Crystal record: Pb3GeSe4 (Pm)

Pb3GeSe4 was derived from GeSe (R-3m) by replacing 75% of the Ge by Pb in an ordered pattern.

rVV10: plane-wave DFT (our DFT code), gave the structure
HSE06: hybrid DFT (our DFT code), at the rVV10 geometry
HISS+SOC: hybrid DFT (our DFT code), at the rVV10 geometry
r2SCAN+rVV10: meta-GGA DFT (our DFT code), relaxed for itself

Computing times, on virtual CPUs of a shared AMD EPYC server
Method | k-points | One run
rVV10 (our DFT code) | 7×4×3 | 53 s on 1 CPU
r2SCAN+rVV10 (our DFT code) | 7×4×3 | 47 s on 1 CPU
HLE17 (VASP) | 7×4×3 | not given
HSE06 (our DFT code) | 4×2×2 | 71 s on 1 CPU
HISS+SOC (our DFT code) | 4×2×2 | 3.4 min on 4 CPUs
One run is the wall time to compute the 8-atom cell from scratch, at fixed geometry with those k-points, plus any analysis of its bands, orbitals and charges, which differs between methods.

HISS is a doubly range-separated hybrid on PBE, with exact exchange only at middle range. The geometry comes from the rVV10 functional, which tends to make lattice constants too large, by up to about 3%.

The crystal is monoclinic (Pm). Its primitive cell in POSCAR format:
Pb3GeSe4
1.0
-2.0733 -3.5911 0
-6.2417 3.6037 -0.0029
2.0778 -1.1996 -8.2573
Pb Ge Se
3 1 4
Direct
0 0.8896 0.6645
0 0.1186 0.3459
0.5 0.6127 0.3405
0.5 0.3844 0.6708
0.5 0.1361 0.8385
0 0.5857 0.826
0.5 0.8881 0.1571
0 0.3847 0.1568

Ge has 3 Se at 2.59 to 2.67 Å; Pb has 3 Se at 2.84 to 2.90 Å.

Property | Method and value
Band gap (eV) | rVV10 gives 0.27, HSE06 gives 0.53, HISS+SOC gives 0.40, r2SCAN+rVV10 gives 0.47
Formation energy (eV/atom) | rVV10 gives −0.312, r2SCAN+rVV10 gives −0.371
Volume per atom (Å³) | rVV10 gives 30.85, r2SCAN+rVV10 gives 29.89
Bulk modulus (GPa) | rVV10 gives 27, r2SCAN+rVV10 gives 25
Harmonic-mean hole mass (m_e) | r2SCAN+rVV10 gives 0.39
Shear modulus (GPa) | rVV10 gives 13, r2SCAN+rVV10 gives 13

HLE17 in the program VASP disagrees on the harmonic-mean hole mass, giving 0.58 m_e.

The polar vibrations of monochalcogenides of Ge, Sn or Pb are sensitive to the pseudopotential, the basis and, with a narrow gap or none, the k-mesh. Under one functional, two programs can differ on them by tens of cm⁻¹, and even on whether the cell is stable, so a difference between methods needn't come from the functional. At 0 K, rVV10 finds no imaginary vibration at the zone centre. Its rVV10 energy of mixing from GeSe and PbSe in the R-3m structure is +16 meV/atom.